Relaxed structures: NiPb3P4

In NiPb3P4 at 4 GPa, every Pb atom was replaced by C or Sn. Each began in the structure of NiPb3P4, and the atoms and the lattice relaxed at 4 GPa within its symmetry.

NiPb3P4 (I-42m), at 4 GPa, relaxed in LDA (CP2K):
{"group": "I-42m", "cell": {"a": 5.62, "c": 11.308}, "sites": [["Ni", "2a", 0, 0, 0], ["P", "8i", 0.215, 0.215, 0.8912], ["Pb", "2b", 0, 0, 0.5], ["Pb", "4d", 0, 0.5, 0.25]]}

NiC3P4 (I-42m), at 4 GPa, relaxed in PBE (VASP):
{"group": "I-42m", "cell": {"a": 4.501, "c": 8.873}, "sites": [["C", "2b", 0, 0, 0.5], ["C", "4d", 0, 0.5, 0.25], ["Ni", "2a", 0, 0, 0], ["P", "8i", 0.2376, 0.2376, 0.3746]]}

NiC3P4 (I-42m), at 4 GPa, relaxed in LDA (CP2K):
{"group": "I-42m", "cell": {"a": 4.428, "c": 8.764}, "sites": [["C", "2b", 0, 0, 0.5], ["C", "4d", 0, 0.5, 0.25], ["Ni", "2a", 0, 0, 0], ["P", "8i", 0.2381, 0.2381, 0.3746]]}

NiSn3P4 (I-42m), at 4 GPa, relaxed in LDA (CP2K):
{"group": "I-42m", "cell": {"a": 5.496, "c": 11.042}, "sites": [["Ni", "2a", 0, 0, 0], ["P", "8i", 0.2213, 0.2213, 0.8891], ["Sn", "2b", 0, 0, 0.5], ["Sn", "4d", 0, 0.5, 0.25]]}
